Computed properties of HgGe2Br6 (P-3m1)

This crystal was modelled from CdGe2I6 (P3m1; itself made from GeI2 by substitution) by replacing I by Br, then replacing Cd by Hg.

How was it computed?
Our DFT code relaxed the cell in rVV10, with our DFT code's soft PAW datasets, plane waves to 420 eV, Gaussian smearing of 0.02 eV. That geometry also served for the hybrid HSE06 (our DFT code) and rSCAN (VASP).

Computing times, on virtual CPUs of a shared Intel Xeon (Granite Rapids) server
Method | k-points | One run
rVV10 (our DFT code) | 7×7×1 | 44 s on 1 CPU
rSCAN (VASP) | 7×7×1 | not given
HSE06 (our DFT code) | 4×4×1 | 2 min on 1 CPU
One run is the wall time to compute the 9-atom cell from scratch, at fixed geometry with those k-points, plus any analysis of its bands, orbitals and charges, which differs between methods.

Spin-orbit coupling is left out of the properties listed below, though the crystal holds Hg. The formation energy's elemental references include the Br2 molecule. The geometry comes from the rVV10 functional, which tends to make lattice constants too large, by up to about 3%.

Where are the atoms?
The crystal is trigonal (P-3m1). Its primitive cell in extended XYZ format, in Å:
9
Lattice="4.0792 0 0 -2.0396 3.5327 0 0 0 18.7992" pbc="T T T"
Ge 0 0 0.015
Ge 2.04 1.178 12.518
Hg 0 2.355 6.266
Br 0 0 4.618
Br 0 0 14.153
Br 0 2.355 1.646
Br 2.04 1.178 17.179
Br 0 2.355 10.887
Br 2.04 1.178 7.915

What does the calculation predict?
Band gap (eV): rVV10 gives 1.67, HSE06 gives 2.55, rSCAN gives 2.02
Formation energy (eV/atom): rVV10 gives −0.810
Volume per atom (Å³): rVV10 gives 30.10
Bulk modulus (GPa): rVV10 gives 22
Harmonic-mean electron mass (m_e): rVV10 gives 0.496, rSCAN gives 0.628
Shear modulus (GPa): rVV10 gives 9

In rVV10 the gap is indirect; the valence edge is mainly Br p; the conduction edge is mainly Hg s and Br p. Local-orbital vdW-DF in the program SIESTA disagrees on the formation energy, giving −1.036 eV/atom.

What is known of its stability?
At 0 K, rVV10 finds no imaginary vibration at the zone centre.